Fe4CoNi2 (Fmm2)

The starting structure is that of Fe (Im-3m), with 2/7 of the Fe replaced by Ni and 1/7 of the Fe replaced by Co in one ordered arrangement.

Structure relaxed by PBEsol in a DFT program. Also run on that structure: the hybrid HSE06. Relaxed separately: the machine-learned potential PET-OMat-S.

Computing times, on virtual CPUs of a shared AMD EPYC server
Method | k-points | One run
PBEsol | 15×15×15 | 5.8 min on 2 CPUs
r2SCAN | 15×15×15 | 2.1 min on 4 CPUs
HSE06 | 12×12×12 | 4 min on 16 CPUs
PET-OMat-S | n/a | under 1 s on 1 CPU
PBEsol+DMFT (w2dynamics) | 16×16×16 | not given
One run is the wall time to compute the 7-atom cell from scratch, at fixed geometry with those k-points, plus any analysis of its bands, orbitals and charges, which differs between methods. DMFT's k-points and times are for primitive cells, which can have fewer atoms, and one run covers its bands and all the iterations of its loop.

HSE06 tends to make a metal's bands too wide and its moments too large, so a GGA is often nearer to measurement. The density of states is a broadened average over interpolated bands, and can be 20% or more from the value at the Fermi level itself. Bulk Fe4CoNi2 was computed with parallel spins. At its relaxed geometry under PBEsol, the lower of two antiparallel starts ends about 30 meV per magnetic atom higher, and no other order was tried.

Formation energy (eV/atom): PBEsol gives 0.025, PET-OMat-S gives 0.004
Spin moment per atom (μB): PBEsol gives 1.82, HSE06 gives 2.13
Volume per atom (Å³): PBEsol gives 10.87, PET-OMat-S gives 11.33
Density of states at E_F (states/eV per atom): PBEsol gives 0.97, HSE06 gives 0.32
Highest phonon at Γ (cm⁻¹): PBEsol gives 322, PET-OMat-S gives 297

It has no band gap in PBEsol, and the states at the Fermi level are mainly Fe d and Ni d. It has none in HSE06 either. The force field MEAM has no result, as it relaxes the parent to another structure. Dynamical mean-field theory (PBEsol+DMFT in w2dynamics; U = 7.3 eV and J = 0.88 eV on Co d; U = 6.6 eV and J = 0.82 eV on Fe d; U = 8.5 eV and J = 0.93 eV on Ni d) describes the paramagnet at 600 K. Such results depend on U and J. The paramagnet is a bad metal, in which d electrons of Fe scatter too strongly to form quasiparticles, so it has no mass enhancement. It has unscreened d moments of up to 2.1 μB.

At 0 K, PBEsol finds it unstable, with imaginary vibration at the zone centre (down to 53i cm⁻¹). In PBEsol it is unstable against its elements.

The crystal is orthorhombic (Fmm2). Its primitive cell in fractional coordinates:
a, b, c = 2.42, 2.42, 13.754 Å; α, β, γ = 93.47°, 86.53°, 71.82°
Fe 0.4303 0.5697 0.1394
Fe 0.8576 0.1424 0.2848
Fe 0.285 0.715 0.43
Fe 0.1417 0.8583 0.7167
Co 0.7132 0.2868 0.5735
Ni 0.0006 0.9994 0.9987
Ni 0.5715 0.4285 0.8569